Relaxed structures: TiTaO4

Films of TiTaO4 with (010) faces were cut to different thicknesses. Each has the bulk's composition, and bare surfaces. Indices refer to the conventional cell of the ordered crystal (P2/c). The in-plane lattice was held at the bulk's, and all atoms relaxed.

The (010) surface of TiTaO4 (P2/c), 5.6 Å film, spin-polarized, relaxed in r2SCAN:
12
Lattice="5.0504 0.0135 0 -0.1041 4.7031 0 0 0 17.3072" pbc="T T F"
O 2.754 1.177 6.484
O 4.717 3.546 6.484
Ti 1.263 0.003 7.011
Ta 3.736 2.362 7.537
O 0.28 1.296 8.037
O 2.141 3.414 8.037
O 2.805 1.302 9.271
O 4.666 3.421 9.271
Ta 1.211 2.355 9.77
Ti 3.788 0.01 10.296
O 0.229 1.17 10.823
O 2.192 3.54 10.823

The (010) surface of TiTaO4 (P2/c), 5.6 Å film, spin-polarized, relaxed in PBEsol:
12
Lattice="5.0235 0 0 -0.116 4.6684 0 0 0 17.3072" pbc="T T F"
O 2.692 1.155 6.474
O 4.728 3.514 6.474
Ti 1.256 0 7.054
Ta 3.71 2.334 7.528
O 0.291 1.273 8.064
O 2.104 3.396 8.064
O 2.803 1.273 9.243
O 4.616 3.396 9.243
Ta 1.198 2.334 9.779
Ti 3.768 0 10.253
O 0.18 1.155 10.833
O 2.216 3.514 10.833

The (010) surface of TiTaO4 (P2/c), 11.3 Å film, spin-polarized, relaxed in r2SCAN:
24
Lattice="5.0504 0.0135 0 -0.1041 4.7031 0 0 0 22.9428" pbc="T T F"
O 2.385 1.262 6.451
O 0.036 3.448 6.451
Ta 3.736 2.362 7.151
Ti 1.263 0.003 7.549
O 4.671 1.081 8.119
O 2.8 3.643 8.119
O 2.101 1.143 9.248
O 0.32 3.566 9.248
Ti 3.788 0.01 9.653
Ta 1.211 2.355 10.412
O 4.65 1.309 10.89
O 2.822 3.414 10.89
O 2.124 1.302 12.052
O 0.297 3.408 12.052
Ta 3.736 2.362 12.53
Ti 1.263 0.003 13.29
O 4.626 1.15 13.695
O 2.845 3.573 13.695
O 2.146 1.074 14.823
O 0.275 3.636 14.823
Ti 3.788 0.01 15.394
Ta 1.211 2.355 15.791
O 4.91 1.269 16.491
O 2.561 3.455 16.491

The (010) surface of TiTaO4 (P2/c), 11.3 Å film, spin-polarized, relaxed in PBEsol:
24
Lattice="5.0235 0 0 -0.116 4.6684 0 0 0 22.9428" pbc="T T F"
O 2.35 1.214 6.491
O 0.046 3.454 6.491
Ta 3.71 2.334 7.184
Ti 1.256 0 7.538
O 4.696 1.029 8.111
O 2.723 3.639 8.111
O 2.119 1.126 9.274
O 0.277 3.542 9.274
Ti 3.768 0 9.632
Ta 1.198 2.334 10.435
O 4.581 1.276 10.865
O 2.839 3.392 10.865
O 2.069 1.276 12.078
O 0.327 3.392 12.078
Ta 3.71 2.334 12.508
Ti 1.256 0 13.311
O 4.631 1.126 13.668
O 2.788 3.542 13.668
O 2.184 1.029 14.831
O 0.212 3.639 14.831
Ti 3.768 0 15.404
Ta 1.198 2.334 15.759
O 4.862 1.214 16.452
O 2.558 3.454 16.452

The (010) surface of TiTaO4 (P2/c), 16.9 Å film, spin-polarized, relaxed in r2SCAN:
36
Lattice="5.0504 0.0135 0 -0.1041 4.7031 0 0 0 28.5784" pbc="T T F"
O 2.38 1.262 6.438
O 0.041 3.448 6.438
Ta 3.736 2.362 7.129
Ti 1.263 0.003 7.539
O 4.669 1.078 8.096
O 2.803 3.645 8.096
O 2.096 1.144 9.25
O 0.325 3.565 9.25
Ti 3.788 0.01 9.625
Ta 1.211 2.355 10.421
O 4.634 1.32 10.859
O 2.837 3.403 10.859
O 2.101 1.297 12.081
O 0.32 3.413 12.081
Ta 3.736 2.362 12.471
Ti 1.263 0.003 13.396
O 4.576 1.116 13.631
O 2.896 3.607 13.631
O 2.05 1.109 14.947
O 0.371 3.6 14.947
Ti 3.788 0.01 15.182
Ta 1.211 2.355 16.107
O 4.626 1.303 16.497
O 2.845 3.42 16.497
O 2.109 1.313 17.72
O 0.312 3.397 17.72
Ta 3.736 2.362 18.157
Ti 1.263 0.003 18.953
O 4.621 1.151 19.329
O 2.851 3.572 19.329
O 2.144 1.072 20.482
O 0.278 3.638 20.482
Ti 3.788 0.01 21.04
Ta 1.211 2.355 21.449
O 4.905 1.268 22.141
O 2.566 3.455 22.141

The (010) surface of TiTaO4 (P2/c), 16.9 Å film, spin-polarized, relaxed in PBEsol:
36
Lattice="5.0235 0 0 -0.116 4.6684 0 0 0 28.5784" pbc="T T F"
O 2.342 1.213 6.495
O 0.054 3.455 6.495
Ta 3.71 2.334 7.176
Ti 1.256 0 7.544
O 4.691 1.023 8.098
O 2.728 3.645 8.098
O 2.108 1.127 9.29
O 0.287 3.541 9.29
Ti 3.768 0 9.611
Ta 1.198 2.334 10.467
O 4.571 1.275 10.839
O 2.849 3.393 10.839
O 2.061 1.279 12.109
O 0.334 3.389 12.109
Ta 3.71 2.334 12.451
Ti 1.256 0 13.455
O 4.571 1.092 13.613
O 2.848 3.576 13.613
O 2.059 1.092 14.965
O 0.336 3.576 14.965
Ti 3.768 0 15.124
Ta 1.198 2.334 16.127
O 4.573 1.279 16.47
O 2.846 3.389 16.47
O 2.059 1.275 17.739
O 0.337 3.393 17.739
Ta 3.71 2.334 18.112
Ti 1.256 0 18.968
O 4.62 1.127 19.289
O 2.799 3.541 19.289
O 2.18 1.023 20.481
O 0.216 3.645 20.481
Ti 3.768 0 21.035
Ta 1.198 2.334 21.403
O 4.854 1.213 22.083
O 2.566 3.455 22.083
